Relaxed structures: V2O5

A uniaxial stress strained V2O5 along [010]. Positive strain is tensile. The atoms and the rest of the lattice relaxed, so that the only stress is the imposed one.

V2O5 (P21/m), +1% uniaxial strain along [010], relaxed in r2SCAN+D3(BJ) (VASP):
{"group": "P2_1/m", "cell": {"a": 6.241, "b": 3.584, "c": 6.992, "beta": 90.37}, "sites": [["O", "2e", 0.037, 0.75, 0.1985], ["O", "2e", 0.1457, 0.25, 0.468], ["O", "2e", 0.2593, 0.75, 0.6976], ["O", "2e", 0.3244, 0.25, 0.9994], ["O", "2e", 0.4416, 0.75, 0.3264], ["V", "2e", 0.1942, 0.75, 0.4032], ["V", "2e", 0.2597, 0.25, 0.7813]]}

V2O5 (P21/m), +1% uniaxial strain along [010], relaxed in rev-vdW-DF2 (VASP):
{"group": "P2_1/m", "cell": {"a": 6.272, "b": 3.599, "c": 7.143, "beta": 90.12}, "sites": [["O", "2e", 0.0393, 0.25, 0.7977], ["O", "2e", 0.1449, 0.75, 0.5321], ["O", "2e", 0.2578, 0.25, 0.3052], ["O", "2e", 0.3209, 0.75, 0.0079], ["O", "2e", 0.4424, 0.25, 0.672], ["V", "2e", 0.1942, 0.25, 0.5958], ["V", "2e", 0.2574, 0.75, 0.2225]]}

V2O5 (P21/m), +2% uniaxial strain along [010], relaxed in r2SCAN+D3(BJ) (VASP):
{"group": "P2_1/m", "cell": {"a": 6.224, "b": 3.62, "c": 6.945, "beta": 90.4}, "sites": [["O", "2e", 0.0372, 0.75, 0.1981], ["O", "2e", 0.1461, 0.25, 0.4677], ["O", "2e", 0.2585, 0.75, 0.6994], ["O", "2e", 0.3252, 0.25, 0.0009], ["O", "2e", 0.4421, 0.75, 0.3279], ["V", "2e", 0.1939, 0.75, 0.4051], ["V", "2e", 0.2598, 0.25, 0.7814]]}

V2O5 (P21/m), +2% uniaxial strain along [010], relaxed in rev-vdW-DF2 (VASP):
{"group": "P2_1/m", "cell": {"a": 6.256, "b": 3.635, "c": 7.092, "beta": 90.1}, "sites": [["O", "2e", 0.0397, 0.25, 0.798], ["O", "2e", 0.1455, 0.75, 0.5325], ["O", "2e", 0.2568, 0.25, 0.3034], ["O", "2e", 0.3213, 0.75, 0.0063], ["O", "2e", 0.4432, 0.25, 0.6705], ["V", "2e", 0.1942, 0.25, 0.5939], ["V", "2e", 0.2572, 0.75, 0.2223]]}

V2O5 (P21/m), +3% uniaxial strain along [010], relaxed in r2SCAN+D3(BJ) (VASP):
{"group": "P2_1/m", "cell": {"a": 6.209, "b": 3.655, "c": 6.9, "beta": 90.39}, "sites": [["O", "2e", 0.0376, 0.75, 0.1978], ["O", "2e", 0.1466, 0.25, 0.4674], ["O", "2e", 0.2576, 0.75, 0.701], ["O", "2e", 0.3256, 0.25, 0.0023], ["O", "2e", 0.4428, 0.75, 0.3293], ["V", "2e", 0.194, 0.75, 0.4071], ["V", "2e", 0.2593, 0.25, 0.7815]]}

V2O5 (P21/m), +3% uniaxial strain along [010], relaxed in rev-vdW-DF2 (VASP):
{"group": "P2_1/m", "cell": {"a": 6.24, "b": 3.671, "c": 7.05, "beta": 90.11}, "sites": [["O", "2e", 0.0402, 0.25, 0.7982], ["O", "2e", 0.146, 0.75, 0.5328], ["O", "2e", 0.2559, 0.25, 0.3018], ["O", "2e", 0.3217, 0.75, 0.005], ["O", "2e", 0.4438, 0.25, 0.6689], ["V", "2e", 0.1941, 0.25, 0.5919], ["V", "2e", 0.2569, 0.75, 0.2223]]}

V2O5 (P21/m), +3% uniaxial strain along [010], other dimensions held, relaxed in r2SCAN+D3(BJ) (VASP):
{"group": "P2_1/m", "cell": {"a": 6.258, "b": 3.655, "c": 7.042, "beta": 90.33}, "sites": [["O", "2e", 0.0366, 0.75, 0.2045], ["O", "2e", 0.148, 0.25, 0.4671], ["O", "2e", 0.2578, 0.75, 0.6957], ["O", "2e", 0.3226, 0.25, 0.992], ["O", "2e", 0.4415, 0.75, 0.3296], ["V", "2e", 0.1951, 0.75, 0.4076], ["V", "2e", 0.2583, 0.25, 0.7753]]}

V2O5 (P21/m), +3% uniaxial strain along [010], other dimensions held, relaxed in rev-vdW-DF2 (VASP):
{"group": "P2_1/m", "cell": {"a": 6.289, "b": 3.671, "c": 7.192, "beta": 90.14}, "sites": [["O", "2e", 0.0389, 0.25, 0.7918], ["O", "2e", 0.1471, 0.75, 0.5329], ["O", "2e", 0.2562, 0.25, 0.307], ["O", "2e", 0.3192, 0.75, 0.015], ["O", "2e", 0.4423, 0.25, 0.6683], ["V", "2e", 0.195, 0.25, 0.5914], ["V", "2e", 0.2562, 0.75, 0.2283]]}
